Relaxed structures: C3H20N4S10

Hydrostatic pressure was applied to C3H20N4S10. The atoms and the lattice relaxed at each pressure.

C3H20N4S10 (Fmm2), at 0.5 GPa, relaxed in r2SCAN+D3(BJ):
{"group": "Fmm2", "cell": {"a": 7.785, "b": 19.369, "c": 12.795}, "sites": [["C", "4a", 0, 0, 0.0805], ["C", "8c", 0, 0.2194, 0.5724], ["H", "8c", 0, 0.0524, 0.6312], ["H", "8c", 0, 0.1578, 0.0415], ["H", "16e", 0.1599, 0.0863, 0.8628], ["H", "16e", 0.1655, 0.1578, 0.7845], ["H", "16e", 0.1817, 0.1435, 0.3778], ["H", "16e", 0.1888, 0.0946, 0.2686], ["N", "16e", 0.2378, 0.1209, 0.8234], ["S", "4a", 0, 0, 0.703], ["S", "4a", 0, 0, 0.9457], ["S", "8c", 0, 0.0767, 0.1447], ["S", "8c", 0, 0.1385, 0.5218], ["S", "8c", 0, 0.2167, 0.9772], ["S", "8c", 0, 0.2394, 0.7009]]}

C3H20N4S10 (Fmm2), at 0.5 GPa, relaxed in rVV10:
{"group": "Fmm2", "cell": {"a": 7.762, "b": 19.702, "c": 12.82}, "sites": [["C", "4a", 0, 0, 0.079], ["C", "8c", 0, 0.2191, 0.5734], ["H", "8c", 0, 0.0518, 0.6292], ["H", "8c", 0, 0.1596, 0.0398], ["H", "16e", 0.1596, 0.0855, 0.8627], ["H", "16e", 0.1666, 0.1575, 0.7856], ["H", "16e", 0.1792, 0.1418, 0.3795], ["H", "16e", 0.1869, 0.0943, 0.2681], ["N", "16e", 0.239, 0.1202, 0.8239], ["S", "4a", 0, 0, 0.7011], ["S", "4a", 0, 0, 0.9431], ["S", "8c", 0, 0.0763, 0.1429], ["S", "8c", 0, 0.1388, 0.5227], ["S", "8c", 0, 0.218, 0.9766], ["S", "8c", 0, 0.2391, 0.7025]]}

C3H20N4S10 (Fmm2), at 0.5 GPa, relaxed in r2SCAN+rVV10:
{"group": "Fmm2", "cell": {"a": 7.753, "b": 19.341, "c": 12.823}, "sites": [["C", "4a", 0, 0, 0.0803], ["C", "8c", 0, 0.2196, 0.5724], ["H", "8c", 0, 0.0525, 0.6321], ["H", "8c", 0, 0.1573, 0.0408], ["H", "16e", 0.1596, 0.0867, 0.863], ["H", "16e", 0.1653, 0.1582, 0.7842], ["H", "16e", 0.1813, 0.144, 0.3775], ["H", "16e", 0.1885, 0.0947, 0.2688], ["N", "16e", 0.2379, 0.1212, 0.8234], ["S", "4a", 0, 0, 0.7039], ["S", "4a", 0, 0, 0.9458], ["S", "8c", 0, 0.0769, 0.1443], ["S", "8c", 0, 0.1384, 0.5225], ["S", "8c", 0, 0.2167, 0.9769], ["S", "8c", 0, 0.24, 0.7005]]}

C3H20N4S10 (Fmm2), at 1 GPa, relaxed in r2SCAN+D3(BJ):
{"group": "Fmm2", "cell": {"a": 7.586, "b": 19.19, "c": 12.827}, "sites": [["C", "4a", 0, 0, 0.079], ["C", "8c", 0, 0.2194, 0.5726], ["H", "8c", 0, 0.0529, 0.6334], ["H", "8c", 0, 0.157, 0.0392], ["H", "16e", 0.1593, 0.0867, 0.8628], ["H", "16e", 0.1659, 0.159, 0.7846], ["H", "16e", 0.1783, 0.1442, 0.3781], ["H", "16e", 0.1857, 0.0949, 0.2687], ["N", "16e", 0.2394, 0.1216, 0.8236], ["S", "4a", 0, 0, 0.7051], ["S", "4a", 0, 0, 0.9448], ["S", "8c", 0, 0.0774, 0.1427], ["S", "8c", 0, 0.1374, 0.524], ["S", "8c", 0, 0.2173, 0.9761], ["S", "8c", 0, 0.2409, 0.7002]]}

C3H20N4S10 (Fmm2), at 1 GPa, relaxed in rVV10:
{"group": "Fmm2", "cell": {"a": 7.576, "b": 19.544, "c": 12.844}, "sites": [["C", "4a", 0, 0, 0.0779], ["C", "8c", 0, 0.2193, 0.5735], ["H", "8c", 0, 0.0522, 0.6311], ["H", "8c", 0, 0.1589, 0.0377], ["H", "16e", 0.1588, 0.0859, 0.8627], ["H", "16e", 0.1668, 0.1586, 0.7856], ["H", "16e", 0.1761, 0.1424, 0.3798], ["H", "16e", 0.1844, 0.0947, 0.2682], ["N", "16e", 0.2403, 0.1209, 0.824], ["S", "4a", 0, 0, 0.703], ["S", "4a", 0, 0, 0.9424], ["S", "8c", 0, 0.0768, 0.1413], ["S", "8c", 0, 0.138, 0.5248], ["S", "8c", 0, 0.2184, 0.9755], ["S", "8c", 0, 0.2406, 0.7019]]}

C3H20N4S10 (Fmm2), at 1 GPa, relaxed in r2SCAN+rVV10:
{"group": "Fmm2", "cell": {"a": 7.555, "b": 19.161, "c": 12.859}, "sites": [["C", "4a", 0, 0, 0.0789], ["C", "8c", 0, 0.2196, 0.5725], ["H", "8c", 0, 0.0531, 0.6343], ["H", "8c", 0, 0.1567, 0.0386], ["H", "16e", 0.1592, 0.0871, 0.863], ["H", "16e", 0.1658, 0.1594, 0.7843], ["H", "16e", 0.1778, 0.1447, 0.3779], ["H", "16e", 0.1852, 0.095, 0.269], ["N", "16e", 0.2396, 0.1219, 0.8236], ["S", "4a", 0, 0, 0.706], ["S", "4a", 0, 0, 0.9449], ["S", "8c", 0, 0.0776, 0.1423], ["S", "8c", 0, 0.1372, 0.5246], ["S", "8c", 0, 0.2173, 0.9758], ["S", "8c", 0, 0.2414, 0.6998]]}

C3H20N4S10 (Fmm2), at 1.5 GPa, relaxed in r2SCAN+D3(BJ):
{"group": "Fmm2", "cell": {"a": 7.424, "b": 19.01, "c": 12.861}, "sites": [["C", "4a", 0, 0, 0.078], ["C", "8c", 0, 0.2192, 0.5725], ["H", "8c", 0, 0.0534, 0.6355], ["H", "8c", 0, 0.1565, 0.0374], ["H", "16e", 0.1591, 0.087, 0.8629], ["H", "16e", 0.1663, 0.16, 0.7845], ["H", "16e", 0.1752, 0.1449, 0.3784], ["H", "16e", 0.1828, 0.0952, 0.269], ["N", "16e", 0.241, 0.1222, 0.8237], ["S", "4a", 0, 0, 0.7072], ["S", "4a", 0, 0, 0.9442], ["S", "8c", 0, 0.0781, 0.1411], ["S", "8c", 0, 0.1361, 0.5255], ["S", "8c", 0, 0.2178, 0.9751], ["S", "8c", 0, 0.2419, 0.6994]]}

C3H20N4S10 (Fmm2), at 1.5 GPa, relaxed in rVV10:
{"group": "Fmm2", "cell": {"a": 7.426, "b": 19.375, "c": 12.869}, "sites": [["C", "4a", 0, 0, 0.0771], ["C", "8c", 0, 0.2193, 0.5735], ["H", "8c", 0, 0.0527, 0.6331], ["H", "8c", 0, 0.1583, 0.0358], ["H", "16e", 0.1584, 0.0863, 0.8628], ["H", "16e", 0.1671, 0.1596, 0.7856], ["H", "16e", 0.1735, 0.143, 0.3801], ["H", "16e", 0.182, 0.0949, 0.2684], ["N", "16e", 0.2416, 0.1214, 0.8241], ["S", "4a", 0, 0, 0.705], ["S", "4a", 0, 0, 0.9421], ["S", "8c", 0, 0.0775, 0.14], ["S", "8c", 0, 0.137, 0.5262], ["S", "8c", 0, 0.2188, 0.9745], ["S", "8c", 0, 0.2417, 0.7012]]}

C3H20N4S10 (Fmm2), at 1.5 GPa, relaxed in r2SCAN+rVV10:
{"group": "Fmm2", "cell": {"a": 7.394, "b": 18.978, "c": 12.896}, "sites": [["C", "4a", 0, 0, 0.0778], ["C", "8c", 0, 0.2193, 0.5724], ["H", "8c", 0, 0.0535, 0.6364], ["H", "8c", 0, 0.1562, 0.0369], ["H", "16e", 0.1591, 0.0873, 0.8631], ["H", "16e", 0.1663, 0.1603, 0.7843], ["H", "16e", 0.1747, 0.1454, 0.3782], ["H", "16e", 0.1822, 0.0952, 0.2693], ["N", "16e", 0.2413, 0.1225, 0.8237], ["S", "4a", 0, 0, 0.7081], ["S", "4a", 0, 0, 0.9443], ["S", "8c", 0, 0.0783, 0.1407], ["S", "8c", 0, 0.1358, 0.5261], ["S", "8c", 0, 0.2179, 0.9748], ["S", "8c", 0, 0.2423, 0.6989]]}
